Relaxed structures: Ba2TiSnO6

A uniaxial stress strained Ba2TiSnO6 along [001]. Positive strain is tensile. The atoms and the rest of the lattice relaxed, so that the only stress is the imposed one.

Ba2TiSnO6 (P4/mmm), -1.2% uniaxial strain along [001], relaxed in PBE (GPAW):
{"group": "P4/mmm", "cell": {"a": 4.123, "c": 8.084}, "sites": [["Ba", "2h", 0.5, 0.5, 0.2427], ["O", "2e", 0, 0.5, 0.5], ["O", "2f", 0, 0.5, 0], ["O", "2g", 0, 0, 0.2412], ["Sn", "1b", 0, 0, 0.5], ["Ti", "1a", 0, 0, 0]]}

Ba2TiSnO6 (P4/mmm), +1.2% uniaxial strain along [001], relaxed in PBE (GPAW):
{"group": "P4/mmm", "cell": {"a": 4.097, "c": 8.28}, "sites": [["Ba", "2h", 0.5, 0.5, 0.2422], ["O", "2e", 0, 0.5, 0.5], ["O", "2f", 0, 0.5, 0], ["O", "2g", 0, 0, 0.2406], ["Sn", "1b", 0, 0, 0.5], ["Ti", "1a", 0, 0, 0]]}

Ba2TiSnO6 (P4/mmm), +2.4% uniaxial strain along [001], relaxed in PBE (GPAW):
{"group": "P4/mmm", "cell": {"a": 4.085, "c": 8.378}, "sites": [["Ba", "2h", 0.5, 0.5, 0.2419], ["O", "2e", 0, 0.5, 0.5], ["O", "2f", 0, 0.5, 0], ["O", "2g", 0, 0, 0.2403], ["Sn", "1b", 0, 0, 0.5], ["Ti", "1a", 0, 0, 0]]}

Ba2TiSnO6 (P4/mmm), +2.4% uniaxial strain along [001], other dimensions held, relaxed in PBE (GPAW):
{"group": "P4/mmm", "cell": {"a": 4.11, "c": 8.378}, "sites": [["Ba", "2h", 0.5, 0.5, 0.2418], ["O", "2e", 0, 0.5, 0.5], ["O", "2f", 0, 0.5, 0], ["O", "2g", 0, 0, 0.2402], ["Sn", "1b", 0, 0, 0.5], ["Ti", "1a", 0, 0, 0]]}
